Crystal record: La2GaSi5 (Amm2)

La2GaSi5 was derived from La2GaAl5 (Amm2) by replacing Al by Si.

We optimised the atoms and lattice with plane-wave r2SCAN in our DFT code, keeping the symmetry. For comparison we relaxed it with the hybrid HSE06 (our DFT code), PBEsol (our DFT code) and the machine-learned potential PET-MAD-S 1.6.

Computing times, on virtual CPUs of a shared AMD EPYC server
Method | k-points | One run
r2SCAN (our DFT code) | 8×7×7 | 95 s on 1 CPU
r2SCAN (VASP) | 8×7×7 | not given
PBEsol (our DFT code) | 8×7×7 | 68 s on 1 CPU
r2SCAN (our DFT code, second run) | 8×7×7 | 70 s on 1 CPU
HSE12s (our DFT code) | 7×6×6 | 94 s on 4 CPUs
HSE06 (our DFT code) | 7×6×6 | 98 s on 4 CPUs
PET-MAD-S 1.6 | n/a | under 1 s on 1 CPU
One run is the wall time to compute the 8-atom cell from scratch, at fixed geometry with those k-points, plus any analysis of its bands, orbitals and charges, which differs between methods.

HSE06 tends to make a metal's bands too wide and its moments too large, so a GGA is often nearer to measurement. The density of states is a broadened average over interpolated bands, and can be 20% or more from the value at the Fermi level itself.

The crystal is orthorhombic (Amm2). Its primitive cell in POSCAR format:
La2GaSi5
1.0
4.6129 0 0
0 3.1799 5.525
0 -3.1799 5.525
Si Ga La
5 1 2
Direct
0.5 0.201 0.201
0 0.4579 0.0735
0 0.0735 0.4579
0.5 0.5902 0.1998
0.5 0.1998 0.5902
0 0.4712 0.4712
0 0.9982 0.9982
0.5 0.6676 0.6676

At 0 K, PBEsol finds no imaginary vibration at the zone centre.

Formation energy (eV/atom): r2SCAN gives −0.436, HSE06 gives −0.436, PBEsol gives −0.514, PET-MAD-S 1.6 gives −0.439
Volume per atom (Å³): r2SCAN gives 20.26, HSE06 gives 19.96, PBEsol gives 19.46, PET-MAD-S 1.6 gives 19.76
Bulk modulus (GPa): PET-MAD-S 1.6 gives 68
Density of states within 0.4 eV of E_F (states/eV per atom): r2SCAN gives 0.38, HSE06 gives 0.33, PBEsol gives 0.43

It has no band gap in r2SCAN. It has none in HSE12s or HSE06 either.